Relaxed structures: Sn2Si3Ge5

Biaxial strain was applied to Sn2Si3Ge5 in the (11-20) plane. Positive strain is tensile. Indices refer to the conventional cell of the ordered crystal (R3m). On the cubic axes of the simpler crystal in which Si and Sn aren't told apart, (11-20) is of the type {110}. The atoms and the rest of the lattice relaxed, so that the only stress is the imposed one.

Sn2Si3Ge5 (R3m), relaxed in PBE (VASP):
{"group": "R3m", "cell": {"a": 4.129, "c": 50.778}, "sites": [["Ge", "3a", 0, 0, 0.1564], ["Ge", "3a", 0, 0, 0.3439], ["Ge", "3a", 0, 0, 0.552], ["Ge", "3a", 0, 0, 0.7504], ["Ge", "3a", 0, 0, 0.948], ["Si", "3a", 0, 0, 0.2039], ["Si", "3a", 0, 0, 0.5999], ["Si", "3a", 0, 0, 0.9959], ["Sn", "3a", 0, 0, 0.3968], ["Sn", "3a", 0, 0, 0.8028]]}

Sn2Si3Ge5 (R3m), -0.75% biaxial strain in the (11-20) plane, relaxed in PBE (VASP):
{"group": "Cm", "cell": {"a": 7.098, "b": 4.146, "c": 16.965, "beta": 98.02}, "sites": [["Ge", "2a", 0.0521, 0.5, 0.6558], ["Ge", "2a", 0.1567, 0, 0.4689], ["Ge", "2a", 0.2511, 0.5, 0.2511], ["Ge", "2a", 0.3448, 0, 0.0316], ["Ge", "2a", 0.4485, 0.5, 0.8439], ["Si", "2a", 0.0997, 0.5, 0.7999], ["Si", "2a", 0.2033, 0, 0.6118], ["Si", "2a", 0.4962, 0.5, 0.9881], ["Sn", "2a", 0.3016, 0.5, 0.4084], ["Sn", "2a", 0.396, 0, 0.1905]]}

Sn2Si3Ge5 (R3m), -1.5% biaxial strain in the (11-20) plane, relaxed in PBE (VASP):
{"group": "Cm", "cell": {"a": 7.044, "b": 4.163, "c": 16.837, "beta": 98.02}, "sites": [["Ge", "2a", 0.0522, 0.5, 0.6557], ["Ge", "2a", 0.1569, 0, 0.4689], ["Ge", "2a", 0.2521, 0.5, 0.2509], ["Ge", "2a", 0.3459, 0, 0.0313], ["Ge", "2a", 0.449, 0.5, 0.8437], ["Si", "2a", 0.0994, 0.5, 0.8002], ["Si", "2a", 0.2025, 0, 0.6122], ["Si", "2a", 0.4964, 0.5, 0.9882], ["Sn", "2a", 0.3002, 0.5, 0.4084], ["Sn", "2a", 0.3954, 0, 0.1905]]}

Sn2Si3Ge5 (R3m), -2.25% biaxial strain in the (11-20) plane, relaxed in PBE (VASP):
{"group": "Cm", "cell": {"a": 6.991, "b": 4.183, "c": 16.709, "beta": 98.02}, "sites": [["Ge", "2a", 0.0522, 0.5, 0.6556], ["Ge", "2a", 0.1569, 0, 0.4689], ["Ge", "2a", 0.2537, 0.5, 0.2507], ["Ge", "2a", 0.3471, 0, 0.0309], ["Ge", "2a", 0.4496, 0.5, 0.8434], ["Si", "2a", 0.099, 0.5, 0.8006], ["Si", "2a", 0.2015, 0, 0.6126], ["Si", "2a", 0.4966, 0.5, 0.9884], ["Sn", "2a", 0.2984, 0.5, 0.4085], ["Sn", "2a", 0.3952, 0, 0.1904]]}

Sn2Si3Ge5 (R3m), -2.25% biaxial strain in the (11-20) plane, other dimensions held, relaxed in PBE (VASP):
{"group": "Cm", "cell": {"a": 6.991, "b": 4.129, "c": 16.709, "beta": 98.02}, "sites": [["Ge", "2a", 0.0521, 0.5, 0.6558], ["Ge", "2a", 0.1569, 0, 0.4692], ["Ge", "2a", 0.2526, 0.5, 0.251], ["Ge", "2a", 0.3458, 0, 0.031], ["Ge", "2a", 0.449, 0.5, 0.8435], ["Si", "2a", 0.0993, 0.5, 0.8004], ["Si", "2a", 0.2023, 0, 0.6125], ["Si", "2a", 0.4962, 0.5, 0.9882], ["Sn", "2a", 0.3001, 0.5, 0.4083], ["Sn", "2a", 0.3958, 0, 0.1901]]}
